Tetragonal Zr2PtNi3In2 from first principles

Zr2PtNi3In2 was built from Zr2PdNi3In2 (P-4m2) by replacing Pd by Pt.

How was it computed?
The geometry is from r2SCAN (our DFT code, 500 eV cutoff) under symmetry constraints. Values from the hybrid HSE06 (our DFT code), PBEsol (our DFT code) and the machine-learned potential SevenNet-0 follow a separate relaxation.

Computing times, on virtual CPUs of a shared AMD EPYC server
Method | k-points | One run
r2SCAN (our DFT code) | 8×8×6 | 2 min on 1 CPU
PBEsol (our DFT code) | 8×8×6 | 71 s on 1 CPU
LAK (VASP) | 8×8×6 | not given
HSE06 (our DFT code) | 7×7×5 | 2.1 min on 6 CPUs
SevenNet-0 | n/a | under 1 s on 1 CPU
One run is the wall time to compute the 8-atom cell from scratch, at fixed geometry with those k-points, plus any analysis of its bands, orbitals and charges, which differs between methods.

r2SCAN: This metal's shear constants change too much with the k-mesh or smearing to give. The properties listed below are for a state with no moment on Ni. HSE06 tends to make a metal's bands too wide and its moments too large, so a GGA is often nearer to measurement. The density of states is a broadened average over interpolated bands, and can be 20% or more from the value at the Fermi level itself.

What does the calculation predict?
Formation energy (eV/atom): r2SCAN gives −0.554, HSE06 gives −0.605, PBEsol gives −0.541, SevenNet-0 gives −0.532
Volume per atom (Å³): r2SCAN gives 16.15, HSE06 gives 16.10, PBEsol gives 15.85, SevenNet-0 gives 16.49
Bulk modulus (GPa): r2SCAN gives 158, HSE06 gives 157, PBEsol gives 163
Density of states at E_F (states/eV per atom): r2SCAN gives 0.70, HSE06 gives 0.54, PBEsol gives 0.73
Highest phonon at Γ (cm⁻¹): PBEsol gives 206, SevenNet-0 gives 182

It has no band gap in r2SCAN, and the states at the Fermi level are mainly Ni d and Zr d. It has none in HSE06 either.

What is known of its stability?
At 0 K, PBEsol finds no imaginary vibration at the zone centre, though SevenNet-0 finds it unstable, with imaginary vibration at the zone centre (down to 44i cm⁻¹).

Where are the atoms?
The crystal is tetragonal (P-4m2). Its primitive cell in POSCAR format:
Zr2PtNi3In2
1.0
4.4837 0 0
0 4.4837 0
0 0 6.4259
Ni Zr Pt In
3 2 1 2
Direct
0 0 0
0.5 0.5 0
0.5 0.5 0.5
0 0.5 0.2435
0.5 0 0.7565
0 0 0.5
0 0.5 0.7607
0.5 0 0.2393